Relaxed structures: SrYZn2Ga2

One point defect at a time was put into SrYZn2Ga2: Ga-on-Zn antisite; Ga-on-Y antisite. The perfect cell has 24 atoms. Its lattice was held, and the atoms relaxed.

SrYZn2Ga2 (P-3m1), relaxed in r2SCAN+SOC:
{"group": "P-3m1", "cell": {"a": 4.462, "c": 7.767}, "sites": [["Ga", "2d", "1/3", "2/3", 0.7059], ["Sr", "1a", 0, 0, 0], ["Y", "1b", 0, 0, 0.5], ["Zn", "2d", "1/3", "2/3", 0.2986]]}

A neutral Ga-on-Zn antisite in SrYZn2Ga2 (P-3m1), 24-atom cell, relaxed in r2SCAN:
24
Lattice="-4.4627 0 -7.7674 4.4627 0 -7.7674 4.4627 -7.7297 0" pbc="T T T"
Y 2.222 -3.869 -11.628
Y 0 -0.002 -11.631
Zn 2.225 -6.446 -10.053
Zn 6.701 -6.446 -10.054
Ga 4.463 -5.153 -10.059
Zn 0 -2.576 -10.073
Zn 4.463 -2.568 -10.077
Ga -2.233 -1.288 -10.057
Ga 2.233 -1.288 -10.057
Ga 0 -5.154 -10.021
Sr 2.236 -3.857 -7.781
Sr 0 -0.004 -7.785
Sr 4.463 -0.01 -7.774
Ga 2.254 -6.453 -5.521
Ga 6.672 -6.453 -5.521
Ga 0 -5.152 -5.468
Zn 4.463 -5.134 -5.469
Ga 0 -2.552 -5.508
Ga 4.463 -2.577 -5.497
Zn -2.247 -1.299 -5.437
Zn 2.247 -1.299 -5.437
Y 4.463 -7.72 -3.871
Y 2.241 -3.869 -3.86
Sr 2.227 -3.857 -0.013

A neutral Ga-on-Zn antisite in SrYZn2Ga2 (P-3m1), 24-atom cell, relaxed in PBEsol:
24
Lattice="-4.4395 0 -7.6142 4.4395 0 -7.6142 4.4395 -7.6895 0" pbc="T T T"
Y 4.44 -7.687 -11.404
Y 2.213 -3.851 -11.401
Zn 2.214 -6.412 -9.862
Zn 6.665 -6.412 -9.862
Ga 4.44 -5.126 -9.86
Zn 0 -2.563 -9.882
Zn 4.44 -2.556 -9.888
Ga -2.22 -1.282 -9.866
Ga 2.22 -1.282 -9.866
Ga 0 -5.126 -9.823
Sr 2.227 -3.836 -7.627
Sr 0 -0.004 -7.631
Sr 4.44 -0.013 -7.622
Ga 2.244 -6.421 -5.394
Ga 6.635 -6.421 -5.394
Ga 0 -5.125 -5.376
Zn 4.44 -5.109 -5.362
Ga 4.44 -2.563 -5.371
Ga 0 -2.535 -5.379
Zn -2.234 -1.291 -5.332
Zn 2.234 -1.291 -5.332
Y 4.44 -7.68 -3.794
Y 2.227 -3.851 -3.787
Sr 2.212 -3.836 -0.013

A neutral Ga-on-Zn antisite in SrYZn2Ga2 (P-3m1), 24-atom cell, relaxed in r2SCAN+SOC:
24
Lattice="-4.4623 0 -7.7673 4.4623 0 -7.7673 4.4623 -7.7289 0" pbc="T T T"
Y 2.221 -3.868 -11.627
Y 0 -0.002 -11.63
Zn 2.224 -6.445 -10.055
Zn 6.7 -6.445 -10.055
Ga 4.462 -5.153 -10.058
Zn 0 -2.576 -10.078
Zn 4.462 -2.568 -10.08
Ga -2.233 -1.288 -10.051
Ga 2.233 -1.288 -10.051
Ga 0 -5.154 -10.019
Sr 2.236 -3.858 -7.781
Sr 0 -0.004 -7.785
Sr 4.462 -0.009 -7.773
Ga 2.253 -6.452 -5.52
Ga 6.671 -6.452 -5.52
Ga 0 -5.151 -5.468
Zn 4.462 -5.133 -5.469
Ga 0 -2.552 -5.503
Ga 4.462 -2.577 -5.493
Zn -2.247 -1.298 -5.443
Zn 2.247 -1.298 -5.443
Y 4.462 -7.72 -3.871
Y 2.241 -3.868 -3.86
Sr 2.227 -3.858 -0.013

A neutral Ga-on-Y antisite in SrYZn2Ga2 (P-3m1), 24-atom cell, relaxed in r2SCAN:
{"group": "C2/m", "cell": {"a": 15.459, "b": 8.925, "c": 10.958, "beta": 134.86}, "sites": [["Ga", "2d", 0, 0.5, 0.5], ["Ga", "4i", 0.2322, 0, 0.2928], ["Ga", "4i", 0.2329, 0.5, 0.299], ["Ga", "8j", 0.021, 0.2532, 0.7063], ["Sr", "4g", 0, 0.2523, 0], ["Sr", "4i", 0.2485, 0.5, 0.9984], ["Y", "2c", 0, 0, 0.5], ["Y", "4f", 0.25, 0.25, 0.5], ["Zn", "4i", 0.0628, 0.5, 0.3002], ["Zn", "4i", 0.0702, 0, 0.3068], ["Zn", "8j", 0.1807, 0.2557, 0.6988]]}

A neutral Ga-on-Y antisite in SrYZn2Ga2 (P-3m1), 24-atom cell, relaxed in PBEsol:
{"group": "C2/m", "cell": {"a": 15.228, "b": 8.879, "c": 10.821, "beta": 134.72}, "sites": [["Ga", "2a", 0, 0, 0], ["Ga", "4i", 0.0618, 0, 0.3288], ["Ga", "4i", 0.066, 0.5, 0.3331], ["Ga", "8j", 0.1846, 0.2473, 0.1647], ["Sr", "4h", 0, 0.2519, 0.5], ["Sr", "4i", 0.2491, 0, 0.0011], ["Y", "2b", 0, 0.5, 0], ["Y", "4f", 0.25, 0.25, 0.5], ["Zn", "4i", 0.2357, 0, 0.6664], ["Zn", "4i", 0.237, 0.5, 0.6735], ["Zn", "8j", 0.0175, 0.2452, 0.8368]]}

A neutral Ga-on-Y antisite in SrYZn2Ga2 (P-3m1), 24-atom cell, relaxed in r2SCAN+SOC:
{"group": "C2/m", "cell": {"a": 15.458, "b": 8.925, "c": 10.957, "beta": 134.86}, "sites": [["Ga", "2c", 0, 0, 0.5], ["Ga", "4i", 0.0606, 0, 0.2928], ["Ga", "4i", 0.0661, 0.5, 0.299], ["Ga", "8j", 0.1854, 0.2468, 0.7064], ["Sr", "4g", 0, 0.2524, 0], ["Sr", "4i", 0.2498, 0, 0.9984], ["Y", "2d", 0, 0.5, 0.5], ["Y", "4f", 0.25, 0.25, 0.5], ["Zn", "4i", 0.2366, 0, 0.3068], ["Zn", "4i", 0.2375, 0.5, 0.3003], ["Zn", "8j", 0.0181, 0.2443, 0.6988]]}
